Relaxed structures: SnSi6C3

In SnSi6C3, every Sn atom was replaced by Ge or Pb. Each began in the structure of SnSi6C3, and the atoms and the lattice relaxed within its symmetry.

SnSi6C3 (R3m), unstable to distortion according to a learned potential, relaxed in rev-vdW-DF2 (VASP):
{"group": "R3m", "cell": {"a": 3.155, "c": 51.413}, "sites": [["C", "3a", 0, 0, 0.3013], ["C", "3a", 0, 0, 0.5159], ["C", "3a", 0, 0, 0.6833], ["Si", "3a", 0, 0, 0.0294], ["Si", "3a", 0, 0, 0.0763], ["Si", "3a", 0, 0, 0.2648], ["Si", "3a", 0, 0, 0.647], ["Si", "3a", 0, 0, 0.8579], ["Si", "3a", 0, 0, 0.9055], ["Sn", "3a", 0, 0, 0.4684]]}

GeSi6C3 (R3m), unstable to distortion according to a learned potential, relaxed in r2SCAN+rVV10 (VASP):
{"group": "R3m", "cell": {"a": 3.112, "c": 50.61}, "sites": [["C", "3a", 0, 0, 0.3011], ["C", "3a", 0, 0, 0.5138], ["C", "3a", 0, 0, 0.6837], ["Ge", "3a", 0, 0, 0.4713], ["Si", "3a", 0, 0, 0.0301], ["Si", "3a", 0, 0, 0.0775], ["Si", "3a", 0, 0, 0.2643], ["Si", "3a", 0, 0, 0.6471], ["Si", "3a", 0, 0, 0.8565], ["Si", "3a", 0, 0, 0.9046]]}

GeSi6C3 (R3m), unstable to distortion according to a learned potential, relaxed in rev-vdW-DF2 (VASP) (doubtful: the cells may differ in a second way, such as a distortion that only some of them made, so their differences needn't come from the stated change):
{"group": "R3m", "cell": {"a": 3.092, "c": 51.294}, "sites": [["C", "3a", 0, 0, 0.3154], ["C", "3a", 0, 0, 0.4878], ["C", "3a", 0, 0, 0.6978], ["Ge", "3a", 0, 0, 0.5304], ["Si", "3a", 0, 0, 0.0966], ["Si", "3a", 0, 0, 0.1453], ["Si", "3a", 0, 0, 0.3517], ["Si", "3a", 0, 0, 0.7342], ["Si", "3a", 0, 0, 0.9219], ["Si", "3a", 0, 0, 0.969]]}

PbSi6C3 (R3m), unstable to distortion according to a learned potential, relaxed in rev-vdW-DF2 (VASP):
{"group": "R3m", "cell": {"a": 3.169, "c": 51.848}, "sites": [["C", "3a", 0, 0, 0.317], ["C", "3a", 0, 0, 0.4827], ["C", "3a", 0, 0, 0.6985], ["Pb", "3a", 0, 0, 0.5328], ["Si", "3a", 0, 0, 0.0939], ["Si", "3a", 0, 0, 0.1415], ["Si", "3a", 0, 0, 0.3531], ["Si", "3a", 0, 0, 0.7348], ["Si", "3a", 0, 0, 0.9246], ["Si", "3a", 0, 0, 0.9711]]}
